Relaxed structures: Ba2SrY3Ag3Sn3

Biaxial strain was applied to Ba2SrY3Ag3Sn3 in the (100) plane. Positive strain is tensile. Indices refer to the conventional cell of the ordered crystal (Imm2). On the cubic axes of the simpler crystal in which Ba and Sr aren't told apart, (100) is of the type {110}. The atoms and the rest of the lattice relaxed, so that the only stress is the imposed one.

Ba2SrY3Ag3Sn3 (Imm2), relaxed in r2SCAN+rVV10:
{"group": "Imm2", "cell": {"a": 5.471, "b": 16.464, "c": 7.724}, "sites": [["Ag", "2b", 0, 0.5, 0.2722], ["Ag", "4d", 0, 0.16, 0.2378], ["Ba", "4d", 0, 0.3347, 0.0005], ["Sn", "2b", 0, 0.5, 0.7361], ["Sn", "4d", 0, 0.1631, 0.7575], ["Sr", "2a", 0, 0, 0.9982], ["Y", "2a", 0, 0, 0.4981], ["Y", "4d", 0, 0.3322, 0.5019]]}

Ba2SrY3Ag3Sn3 (Imm2), -2% biaxial strain in the (100) plane, relaxed in r2SCAN:
{"group": "Imm2", "cell": {"a": 5.606, "b": 16.234, "c": 7.623}, "sites": [["Ag", "2a", 0, 0, 0.7173], ["Ag", "4d", 0, 0.3375, 0.7588], ["Ba", "4d", 0, 0.1633, 0.9982], ["Sn", "2a", 0, 0, 0.2708], ["Sn", "4d", 0, 0.336, 0.2448], ["Sr", "2b", 0, 0.5, 0.0009], ["Y", "2b", 0, 0.5, 0.5043], ["Y", "4d", 0, 0.1696, 0.5015]]}

Ba2SrY3Ag3Sn3 (Imm2), -2% biaxial strain in the (100) plane, relaxed in PBEsol:
{"group": "Imm2", "cell": {"a": 5.526, "b": 15.983, "c": 7.506}, "sites": [["Ag", "2b", 0, 0.5, 0.285], ["Ag", "4d", 0, 0.1631, 0.2401], ["Ba", "4d", 0, 0.3373, 0.0019], ["Sn", "2b", 0, 0.5, 0.7286], ["Sn", "4d", 0, 0.1641, 0.7557], ["Sr", "2a", 0, 0, 0.9997], ["Y", "2a", 0, 0, 0.495], ["Y", "4d", 0, 0.3295, 0.4981]]}

Ba2SrY3Ag3Sn3 (Imm2), -2% biaxial strain in the (100) plane, relaxed in HSE06:
{"group": "Imm2", "cell": {"a": 5.609, "b": 16.252, "c": 7.645}, "sites": [["Ag", "2b", 0, 0.5, 0.2796], ["Ag", "4d", 0, 0.163, 0.2416], ["Ba", "4d", 0, 0.3366, 0.0015], ["Sn", "2b", 0, 0.5, 0.7305], ["Sn", "4d", 0, 0.1643, 0.755], ["Sr", "2a", 0, 0, 0.9994], ["Y", "2a", 0, 0, 0.4974], ["Y", "4d", 0, 0.3305, 0.4985]]}

Ba2SrY3Ag3Sn3 (Imm2), -1% biaxial strain in the (100) plane, relaxed in r2SCAN:
{"group": "Imm2", "cell": {"a": 5.553, "b": 16.4, "c": 7.701}, "sites": [["Ag", "2b", 0, 0.5, 0.2774], ["Ag", "4d", 0, 0.1612, 0.2397], ["Ba", "4d", 0, 0.3355, 0.001], ["Sn", "2b", 0, 0.5, 0.733], ["Sn", "4d", 0, 0.1635, 0.7561], ["Sr", "2a", 0, 0, 0.9986], ["Y", "2a", 0, 0, 0.4968], ["Y", "4d", 0, 0.3316, 0.5002]]}

Ba2SrY3Ag3Sn3 (Imm2), -1% biaxial strain in the (100) plane, relaxed in PBEsol:
{"group": "Imm2", "cell": {"a": 5.474, "b": 16.146, "c": 7.583}, "sites": [["Ag", "2a", 0, 0, 0.7199], ["Ag", "4d", 0, 0.3381, 0.7612], ["Ba", "4d", 0, 0.1639, 0.999], ["Sn", "2a", 0, 0, 0.2679], ["Sn", "4d", 0, 0.3364, 0.2436], ["Sr", "2b", 0, 0.5, 0.0009], ["Y", "2b", 0, 0.5, 0.5037], ["Y", "4d", 0, 0.1695, 0.5]]}

Ba2SrY3Ag3Sn3 (Imm2), -1% biaxial strain in the (100) plane, relaxed in HSE06:
{"group": "Imm2", "cell": {"a": 5.561, "b": 16.418, "c": 7.724}, "sites": [["Ag", "2a", 0, 0, 0.7253], ["Ag", "4d", 0, 0.338, 0.7594], ["Ba", "4d", 0, 0.1645, 0.9992], ["Sn", "2a", 0, 0, 0.2661], ["Sn", "4d", 0, 0.3362, 0.2442], ["Sr", "2b", 0, 0.5, 0.001], ["Y", "2b", 0, 0.5, 0.5018], ["Y", "4d", 0, 0.1685, 0.5001]]}

Ba2SrY3Ag3Sn3 (Imm2), +1% biaxial strain in the (100) plane, relaxed in r2SCAN:
{"group": "Imm2", "cell": {"a": 5.447, "b": 16.731, "c": 7.857}, "sites": [["Ag", "2a", 0, 0, 0.7362], ["Ag", "4d", 0, 0.3432, 0.7642], ["Ba", "4d", 0, 0.1671, 0.9994], ["Sn", "2a", 0, 0, 0.259], ["Sn", "4d", 0, 0.3374, 0.2412], ["Sr", "2b", 0, 0.5, 0.003], ["Y", "2b", 0, 0.5, 0.5002], ["Y", "4d", 0, 0.1654, 0.496]]}

Ba2SrY3Ag3Sn3 (Imm2), +1% biaxial strain in the (100) plane, relaxed in PBEsol:
{"group": "Imm2", "cell": {"a": 5.369, "b": 16.472, "c": 7.736}, "sites": [["Ag", "2a", 0, 0, 0.7338], ["Ag", "4d", 0, 0.3424, 0.7646], ["Ba", "4d", 0, 0.1666, 0.9998], ["Sn", "2a", 0, 0, 0.2597], ["Sn", "4d", 0, 0.3374, 0.2413], ["Sr", "2b", 0, 0.5, 0.0028], ["Y", "2b", 0, 0.5, 0.5005], ["Y", "4d", 0, 0.1668, 0.4959]]}

Ba2SrY3Ag3Sn3 (Imm2), +1% biaxial strain in the (100) plane, relaxed in HSE06:
{"group": "Imm2", "cell": {"a": 5.465, "b": 16.749, "c": 7.88}, "sites": [["Ag", "2a", 0, 0, 0.7361], ["Ag", "4d", 0, 0.3412, 0.7622], ["Ba", "4d", 0, 0.1668, 0.9997], ["Sn", "2a", 0, 0, 0.2593], ["Sn", "4d", 0, 0.3372, 0.2421], ["Sr", "2b", 0, 0.5, 0.0019], ["Y", "2b", 0, 0.5, 0.4996], ["Y", "4d", 0, 0.1661, 0.4975]]}

Ba2SrY3Ag3Sn3 (Imm2), +2% biaxial strain in the (100) plane, relaxed in r2SCAN:
{"group": "Imm2", "cell": {"a": 5.397, "b": 16.897, "c": 7.935}, "sites": [["Ag", "2a", 0, 0, 0.7433], ["Ag", "4d", 0, 0.3464, 0.7662], ["Ba", "4d", 0, 0.1684, 0.9991], ["Sn", "2a", 0, 0, 0.2556], ["Sn", "4d", 0, 0.3378, 0.2396], ["Sr", "2b", 0, 0.5, 0.0046], ["Y", "2b", 0, 0.5, 0.4989], ["Y", "4d", 0, 0.1637, 0.494]]}

Ba2SrY3Ag3Sn3 (Imm2), +2% biaxial strain in the (100) plane, relaxed in PBEsol:
{"group": "Imm2", "cell": {"a": 5.319, "b": 16.635, "c": 7.813}, "sites": [["Ag", "2a", 0, 0, 0.7417], ["Ag", "4d", 0, 0.3457, 0.7662], ["Ba", "4d", 0, 0.168, 0.9997], ["Sn", "2a", 0, 0, 0.2561], ["Sn", "4d", 0, 0.3378, 0.2399], ["Sr", "2b", 0, 0.5, 0.0045], ["Y", "2b", 0, 0.5, 0.499], ["Y", "4d", 0, 0.1652, 0.4936]]}

Ba2SrY3Ag3Sn3 (Imm2), +2% biaxial strain in the (100) plane, relaxed in r2SCAN+rVV10:
{"group": "Imm2", "cell": {"a": 5.371, "b": 16.795, "c": 7.878}, "sites": [["Ag", "2a", 0, 0, 0.7416], ["Ag", "4d", 0, 0.3453, 0.7657], ["Ba", "4d", 0, 0.1679, 0.9995], ["Sn", "2a", 0, 0, 0.2565], ["Sn", "4d", 0, 0.3378, 0.2399], ["Sr", "2b", 0, 0.5, 0.0041], ["Y", "2b", 0, 0.5, 0.4989], ["Y", "4d", 0, 0.1648, 0.4943]]}

Ba2SrY3Ag3Sn3 (Imm2), +2% biaxial strain in the (100) plane, relaxed in HSE06:
{"group": "Imm2", "cell": {"a": 5.421, "b": 16.915, "c": 7.958}, "sites": [["Ag", "2a", 0, 0, 0.7416], ["Ag", "4d", 0, 0.3435, 0.764], ["Ba", "4d", 0, 0.1679, 0.9996], ["Sn", "2a", 0, 0, 0.2562], ["Sn", "4d", 0, 0.3377, 0.2407], ["Sr", "2b", 0, 0.5, 0.0027], ["Y", "2b", 0, 0.5, 0.4986], ["Y", "4d", 0, 0.1647, 0.4962]]}

Ba2SrY3Ag3Sn3 (Imm2), +2% biaxial strain in the (100) plane, other dimensions held, relaxed in r2SCAN:
{"group": "Imm2", "cell": {"a": 5.498, "b": 16.897, "c": 7.935}, "sites": [["Ag", "2a", 0, 0, 0.7376], ["Ag", "4d", 0, 0.3448, 0.765], ["Ba", "4d", 0, 0.1678, 0.9987], ["Sn", "2a", 0, 0, 0.2576], ["Sn", "4d", 0, 0.3375, 0.2411], ["Sr", "2b", 0, 0.5, 0.0036], ["Y", "2b", 0, 0.5, 0.5004], ["Y", "4d", 0, 0.1638, 0.4956]]}

Ba2SrY3Ag3Sn3 (Imm2), +2% biaxial strain in the (100) plane, other dimensions held, relaxed in PBEsol:
{"group": "Imm2", "cell": {"a": 5.42, "b": 16.635, "c": 7.813}, "sites": [["Ag", "2b", 0, 0.5, 0.2649], ["Ag", "4d", 0, 0.1562, 0.2347], ["Ba", "4d", 0, 0.3328, 0.0008], ["Sn", "2b", 0, 0.5, 0.7415], ["Sn", "4d", 0, 0.1626, 0.7588], ["Sr", "2a", 0, 0, 0.9967], ["Y", "2a", 0, 0, 0.4995], ["Y", "4d", 0, 0.3346, 0.5044]]}

Ba2SrY3Ag3Sn3 (Imm2), +2% biaxial strain in the (100) plane, other dimensions held, relaxed in HSE06:
{"group": "Imm2", "cell": {"a": 5.511, "b": 16.915, "c": 7.958}, "sites": [["Ag", "2b", 0, 0.5, 0.2626], ["Ag", "4d", 0, 0.1578, 0.2372], ["Ba", "4d", 0, 0.3327, 0.0006], ["Sn", "2b", 0, 0.5, 0.7419], ["Sn", "4d", 0, 0.1626, 0.7581], ["Sr", "2a", 0, 0, 0.9979], ["Y", "2a", 0, 0, 0.5006], ["Y", "4d", 0, 0.3351, 0.5026]]}
